Computed properties of W3TaSi5 (Cm)

W3TaSi5 was built from W3GeSi5 (Cm; itself made from WSi2 by substitution) by replacing Ge by Ta.

Method
We optimised the atoms and lattice with plane-wave r2SCAN in VASP, keeping the symmetry. For comparison we relaxed it with PBEsol (GPAW) and the machine-learned potential SevenNet-l3i5.

Computing times, on virtual CPUs of a shared Intel Xeon server
Method | k-points | One run
r2SCAN (VASP) | 11×11×4 | not given
r2SCAN (GPAW) | 11×11×4 | 7.6 min on 8 CPUs
PBEsol (GPAW) | 11×11×4 | 3.9 min on 8 CPUs
r2SCAN+rVV10 (VASP) | 11×11×4 | not given
SevenNet-l3i5 | n/a | under 1 s on 1 CPU
One run is the wall time to compute the 9-atom cell from scratch, at fixed geometry with those k-points, plus any analysis of its bands, orbitals and charges, which differs between methods.

The density of states is a broadened average over interpolated bands, and can be 20% or more from the value at the Fermi level itself.

Properties
Property | Method and value
Formation energy (eV/atom) | r2SCAN gives −0.224, PBEsol gives −0.329, SevenNet-l3i5 gives −0.299
Volume per atom (Å³) | r2SCAN gives 14.45, PBEsol gives 14.36, SevenNet-l3i5 gives 14.71
Bulk modulus (GPa) | SevenNet-l3i5 gives 215
Density of states at E_F (states/eV per atom) | r2SCAN gives 0.35, PBEsol gives 0.38

It has no band gap in r2SCAN, and the states at the Fermi level are mainly W d.

Stability
At 0 K, SevenNet-l3i5 finds no imaginary vibration in a supercell of 36 atoms.

Structure
data_W3TaSi5
_symmetry_space_group_name_H-M 'Cm'
_symmetry_Int_Tables_number 8
_cell_length_a 8.825
_cell_length_b 3.278
_cell_length_c 9.348
_cell_angle_alpha 90
_cell_angle_beta 105.8
_cell_angle_gamma 90
loop_
_atom_site_label
_atom_site_fract_x
_atom_site_fract_y
_atom_site_fract_z
Si1 0.6562 0 0.9022
Si2 0.3292 0 0.7714
Si3 0.691 0 0.558
Si4 0.3686 0 0.4483
Si5 0.6113 0 0.1707
Ta1 0.316 0 0.1598
W1 0.9636 0 0.9794
W2 0.0087 0 0.6609
W3 0.0553 0 0.3494